Relaxed structures: Ag2CO3

In Ag2CO3, one Ag atom in 12 was replaced by Ga, Sn or Te. All runs used one cell of 36 atoms, in which the atoms and the lattice relaxed.

Ag2CO3 (P21/m), relaxed in r2SCAN0:
{"group": "P2_1/m", "cell": {"a": 3.235, "b": 9.59, "c": 4.846, "beta": 92.65}, "sites": [["Ag", "4f", 0.2249, 0.5756, 0.209], ["C", "2e", 0.2302, 0.25, 0.2766], ["O", "2e", 0.0656, 0.25, 0.0303], ["O", "4f", 0.3128, 0.1351, 0.398]]}

Ga substituting for Ag in Ag2CO3 (P21/m), 1 in 12, relaxed in PBEsol:
36
Lattice="-3.5279 -0.1472 4.9637 6.1171 -0.1677 4.6585 -0.0362 9.5961 -0.2998" pbc="T T T"
O -0.204 2.431 0.375
Ag 0.6 9.048 0.533
Ga 0.746 5.187 1.16
C 0.418 2.358 1.49
O 0.847 1.247 1.977
O 0.626 3.453 2.175
O -0.697 5.976 2.336
O 2.068 7.984 2.468
O 2.092 5.749 2.6
O -1.11 8.158 2.612
C 2.379 6.929 3.112
C -0.638 7.068 3.071
Ag 2.367 3.83 3.727
Ag 2.178 0.379 3.78
Ag -1.031 0.515 3.925
Ag -1.634 4.07 4.068
O -0.118 6.987 4.248
O 2.983 6.959 4.246
O 2.894 2.129 4.924
O -0.338 2.269 4.97
Ag 3.686 8.745 5.343
Ag 0.416 5.203 5.468
Ag 0.343 8.731 5.497
Ag 3.467 5.32 5.687
C 0.203 2.239 6.143
C 3.412 2.173 6.118
O 3.677 1.076 6.735
O 3.641 3.31 6.671
O 0.511 3.359 6.719
O 0.434 1.126 6.752
O 1.791 5.977 7.29
O 1.819 8.212 7.264
C 2.046 7.102 7.887
Ag 1.801 0.553 8.611
Ag 1.758 4.146 8.739
O 2.521 7.062 9.08

Ga substituting for Ag in Ag2CO3 (P21/m), 1 in 12, relaxed in r2SCAN:
36
Lattice="-3.4654 -0.1918 4.888 6.2839 -0.1384 4.7855 0.0295 9.6012 -0.3351" pbc="T T T"
O -0.058 2.426 0.364
Ag 0.65 9.004 0.529
Ga 0.883 5.182 1.175
C 0.517 2.359 1.498
O 0.909 1.252 2.008
O 0.72 3.46 2.179
O -0.6 5.977 2.263
O 2.154 7.98 2.432
O 2.179 5.75 2.611
O -1.08 8.137 2.562
C -0.577 7.063 3.011
C 2.445 6.941 3.105
Ag 2.283 0.413 3.814
Ag 2.519 3.819 3.779
Ag -0.984 0.552 3.906
Ag -1.386 4.063 3.989
O -0.063 6.981 4.181
O 2.998 6.993 4.254
O 3.162 2.126 4.991
O -0.071 2.245 4.978
Ag 3.844 8.739 5.402
Ag 0.613 5.217 5.497
Ag 0.466 8.703 5.46
Ag 3.734 5.379 5.687
C 0.415 2.202 6.17
C 3.647 2.193 6.191
O 3.877 3.334 6.724
O 0.589 1.08 6.78
O 3.892 1.107 6.831
O 0.731 3.302 6.762
O 2.015 8.178 7.25
O 1.973 5.951 7.306
C 2.179 7.08 7.903
Ag 2.018 0.542 8.65
Ag 2.14 4.089 8.716
O 2.533 7.059 9.134

Ga substituting for Ag in Ag2CO3 (P21/m), 1 in 12, relaxed in r2SCAN0:
36
Lattice="-3.497 -0.2626 4.827 6.4439 -0.1011 4.8064 0.1317 9.5046 -0.3983" pbc="T T T"
O 0.055 2.377 0.348
Ag 0.724 8.831 0.497
Ga 0.982 5.105 1.175
C 0.619 2.305 1.473
O 0.994 1.203 1.975
O 0.83 3.396 2.149
O -0.516 5.903 2.189
O 2.232 7.889 2.384
O -1.06 8.018 2.55
O 2.248 5.678 2.586
C -0.518 6.96 2.96
C 2.509 6.864 3.067
Ag 2.679 3.752 3.732
Ag 2.392 0.438 3.769
Ag -0.972 0.585 3.848
Ag -1.307 3.979 3.903
O 0.006 6.869 4.11
O 3.039 6.927 4.21
O 5.999 7.24 4.251
O 3.387 2.087 4.95
O 0.09 2.202 4.916
Ag 0.587 8.562 5.383
Ag 4.022 8.609 5.388
Ag 0.716 5.153 5.457
Ag 3.953 5.388 5.644
C 0.56 2.151 6.101
C 3.855 2.176 6.143
O 4.099 3.316 6.645
O 0.7 1.035 6.708
O 0.896 3.233 6.692
O 4.072 1.11 6.804
O 2.105 5.864 7.228
O 2.146 8.069 7.17
C 2.256 6.983 7.83
Ag 2.146 0.542 8.578
Ag 2.385 3.999 8.592

Sn substituting for Ag in Ag2CO3 (P21/m), 1 in 12, relaxed in PBEsol:
36
Lattice="-3.4804 -0.0897 4.9748 6.0164 -0.1824 4.6507 -0.1013 9.7778 -0.2394" pbc="T T T"
O -0.144 2.491 0.255
Ag 0.544 9.299 0.649
Sn 0.706 5.499 0.838
C 0.389 2.465 1.42
O 0.758 1.373 1.982
O 0.561 3.592 2.068
O -0.73 6.147 2.436
O 2.106 6.008 2.539
O 1.989 8.244 2.506
O -1.115 8.348 2.633
C 2.328 7.17 3.117
C -0.685 7.264 3.149
Ag 2.084 0.444 3.807
Ag 2.112 3.963 3.777
Ag -1.006 0.512 3.912
Ag -1.242 4.111 3.902
O -0.225 7.194 4.345
O 2.893 7.169 4.272
O 2.733 2.185 4.991
O -0.413 2.272 5.011
Ag 3.451 8.942 5.44
Ag 0.483 5.382 5.619
Ag 0.305 8.939 5.584
Ag 3.442 5.372 5.65
C 3.245 2.197 6.185
C 0.093 2.265 6.203
O 3.561 1.088 6.768
O 0.362 1.154 6.8
O 3.422 3.322 6.789
O 0.309 3.392 6.795
O 1.733 8.281 7.449
O 1.918 6.05 7.461
C 2.069 7.195 8.038
Ag 1.655 0.523 8.663
Ag 1.544 4.025 8.657
O 2.591 7.224 9.239

Sn substituting for Ag in Ag2CO3 (P21/m), 1 in 12, relaxed in r2SCAN:
36
Lattice="-3.4598 -0.1148 4.9289 6.1476 -0.1686 4.7256 -0.0658 9.8263 -0.2611" pbc="T T T"
O -0.013 2.505 0.265
Ag 0.565 9.358 0.669
Sn 0.71 5.529 0.836
C 0.463 2.498 1.445
O 0.807 1.421 2.039
O 0.614 3.639 2.078
O -0.684 6.188 2.376
O 2.142 6.073 2.461
O 2.04 8.307 2.471
O -1.109 8.372 2.589
C 2.362 7.223 3.065
C -0.661 7.3 3.1
Ag 2.191 0.475 3.828
Ag 2.213 3.97 3.794
Ag -0.985 0.521 3.901
Ag -1.14 4.115 3.909
O 2.9 7.195 4.222
O -0.211 7.224 4.288
O 2.946 2.18 5.041
O -0.238 2.253 5
Ag 3.558 8.925 5.455
Ag 0.614 5.432 5.646
Ag 0.408 8.947 5.564
Ag 3.584 5.379 5.683
C 0.219 2.246 6.205
C 3.412 2.173 6.249
O 0.473 1.137 6.806
O 3.71 1.05 6.813
O 0.407 3.368 6.805
O 3.571 3.279 6.878
O 2.083 6.105 7.463
O 1.859 8.323 7.478
C 2.199 7.237 8.059
Ag 1.698 4.007 8.64
Ag 1.811 0.558 8.689
O 2.677 7.259 9.274

Sn substituting for Ag in Ag2CO3 (P21/m), 1 in 12, relaxed in HSE06 (doubtful: it relaxed to a cell whose proportions differ from the given one's by over 8%):
36
Lattice="-3.8389 -0.3251 5.157 6.4492 -0.1392 4.6996 0.1709 9.7571 -0.5134" pbc="T T T"
O 0.23 2.466 0.271
Ag 0.679 9.22 0.334
Sn 0.728 5.262 1.037
C 0.632 2.348 1.46
O 0.852 1.232 2.028
O 0.844 3.443 2.153
O 2.168 8.041 2.379
O -0.677 5.961 2.522
O 2.161 5.826 2.59
O -1.04 8.153 2.605
C 2.503 7.015 3.04
C -0.632 7.11 3.172
Ag 2.363 0.314 3.783
Ag 2.669 3.822 3.751
Ag -1.135 0.455 3.994
Ag -1.63 3.889 4.03
O 3.162 7.049 4.121
O -0.185 7.084 4.363
O 3.124 2.006 4.999
O -0.364 2.201 5.076
Ag 3.908 8.724 5.316
Ag 0.406 5.263 5.551
Ag 0.376 8.845 5.572
Ag 3.884 5.331 5.711
C 3.614 2.038 6.194
C 0.205 2.23 6.223
O 0.528 3.365 6.731
O 3.907 0.941 6.791
O 3.797 3.157 6.77
O 0.439 1.153 6.872
O 2.076 6.047 7.201
O 1.944 8.266 7.288
C 2.245 7.151 7.843
Ag 1.87 0.594 8.702
Ag 1.687 4.17 8.676
O 2.722 7.097 9.028
